PdNiP (P4/nmm)

The starting structure is a calculated one from the Alexandria database (agm002178725).

r2SCAN: meta-GGA DFT (our DFT code), gave the structure
HSE06: hybrid DFT (our DFT code), at the r2SCAN geometry
PBEsol: plane-wave DFT (our DFT code), relaxed for itself
MACE-MPA-0: machine-learned potential, relaxed for itself

Computing times, on virtual CPUs of a shared AMD EPYC server
Method | k-points | One run
r2SCAN (our DFT code) | 10×10×6 | 60 s on 1 CPU
r2SCAN (VASP) | 10×10×6 | not given
PBEsol (our DFT code) | 10×10×6 | 34 s on 1 CPU
mBEEF (VASP) | 10×10×6 | not given
r2SCAN (our DFT code, second run) | 10×10×6 | 55 s on 1 CPU
HSE06 (our DFT code) | 10×10×6 | 63 s on 6 CPUs
MACE-MPA-0 | n/a | under 1 s on 1 CPU
PBEsol+DMFT (w2dynamics) | 10×10×6 | not given
One run is the wall time to compute the 6-atom cell from scratch, at fixed geometry with those k-points, plus any analysis of its bands, orbitals and charges, which differs between methods. DMFT's k-points and times are for primitive cells, which can have fewer atoms, and one run covers its bands and all the iterations of its loop.

The properties listed below are for a state with no moment on Ni. The formation energy's elemental references include orthorhombic P. HSE06 tends to make a metal's bands too wide and its moments too large, so a GGA is often nearer to measurement. The density of states is a broadened average over interpolated bands, and can be 20% or more from the value at the Fermi level itself.

The crystal is tetragonal, P4/nmm (No. 129, origin choice 1), with a = 3.631 Å, c = 5.839 Å. Its sites are P 2c (0, 1/2, 0.230); Ni 2a (0, 0, 0); Pd 2c (1/2, 0, 0.375).

Formation energy (eV/atom): r2SCAN gives −0.487, PBEsol gives −0.541, MACE-MPA-0 gives −0.515
Volume per atom (Å³): r2SCAN gives 12.83, PBEsol gives 12.52, MACE-MPA-0 gives 12.88
Density of states at E_F (states/eV per atom): r2SCAN gives 0.65, HSE06 gives 0.49, PBEsol gives 0.65
Highest phonon at Γ (cm⁻¹): PBEsol gives 414, MACE-MPA-0 gives 414

It has no band gap in r2SCAN. It has none in HSE06 either. Dynamical mean-field theory (PBEsol+DMFT in w2dynamics; U = 8.5 eV and J = 0.93 eV on Ni d; U = 5.1 eV and J = 0.7 eV on Pd d; a static U of 2 eV on P p) describes the paramagnet at 600 K. Such results depend on U and J, and some true Mott insulators stay metals. The paramagnet is a Fermi liquid. It has a mass enhancement of 1.1 and no large unscreened d moment.

At 0 K, PBEsol finds it unstable against strain.